GdCo4B (P6/mmm)

The starting structure is Materials Project mp-13268.

VASP relaxed the atoms and the lattice in PBE+U, with PBE PAW potentials (B, Co, Gd), a 520 eV cutoff, Gaussian smearing of 0.1 eV, U = 6 eV on Gd f and 6×6×4 k-points along the computed cell's own vectors. The spins are collinear and spin–orbit coupling is left out, so no moment has an orbital part. An atom's moment is the part within a sphere round it, so the atoms' moments needn't add up to the cell's. In a test, such moments on V to Ni lay typically 0.2 to 0.4 μB from measured ordered moments. In a test, a search of spin orders like the one below ended with antiparallel spins for three in four known antiferromagnets, and with parallel ones for seven in eight ferromagnets.

Computing times, on virtual CPUs of a shared Intel Xeon server
Method | k-points | Work | Runs | Total CPU time
PBE+U (VASP) | 6×6×4 | 1 cell of 12 atoms, relaxed | 5 | 3.8 h
A total includes any relaxation, mostly from another method's geometry, and further runs for band edges, spin states, other properties or references, whose cells and meshes can differ.

The PBE+U formation energy is against the pure elements, each relaxed by the same method, and has no fitted corrections. In a test on known compounds, such values lay typically 0.05 eV per atom from measured enthalpies, and over 0.18 in one case of ten. It doesn't show whether the crystal is stable against other compounds.

The crystal is hexagonal (P6/mmm). Its 12-atom cell in POSCAR format:
GdCo4B
1.0
5.0428 0 0
-2.5214 4.3672 0
0 0 6.8242
B Co Gd
2 8 2
Direct
0.3333 0.6667 0.5
0.6667 0.3333 0.5
0.6667 0.3333 0
0.3333 0.6667 0
0 0.5 0.2883
0.5 0 0.2883
0.5 0.5 0.2883
0 0.5 0.7117
0.5 0 0.7117
0.5 0.5 0.7117
0 0 0.5
0 0 0

Spin moments in μB, in the same order of atoms:
PBE+U: 0.04 0.04 −1.68 −1.68 −0.88 −0.88 −0.88 −0.88 −0.88 −0.88 7.00 7.01

Property | Method and value
Net spin moment of the 12-atom cell | PBE+U gives 6.49 μB
Formation energy | PBE+U gives −0.270 eV/atom
Volume | PBE+U gives 12.52 Å³ per atom

In PBE+U the state given has antiparallel spins that don't cancel, and no gap or one of under 0.1 eV. Its spins started with sizes of 2.5 μB on Co and 7 μB on Gd. The crystal was first relaxed from a start with the spin of Gd opposed to those of the 3d metals, and two other patterns of signs were then tried at that geometry. The first state is the one given. The nearest other had antiparallel spins that don't cancel, with a net moment of 7.46 μB for this cell, and lay 14 meV per atom of Co or Gd above it. An order that wasn't tried may lie lower. The relaxation kept the symmetry of the atoms and their starting spins. Any distortions of under 0.02 Å were then averaged out.

The measured lattice constant c is 6.885 Å (Pall et al., 2012), while PBE+U gives 6.824 Å. The measured saturation moment per atom is 0.555 μB (Svitlyk et al., 2023; it includes the orbital moment), while PBE+U gives 0.54 μB.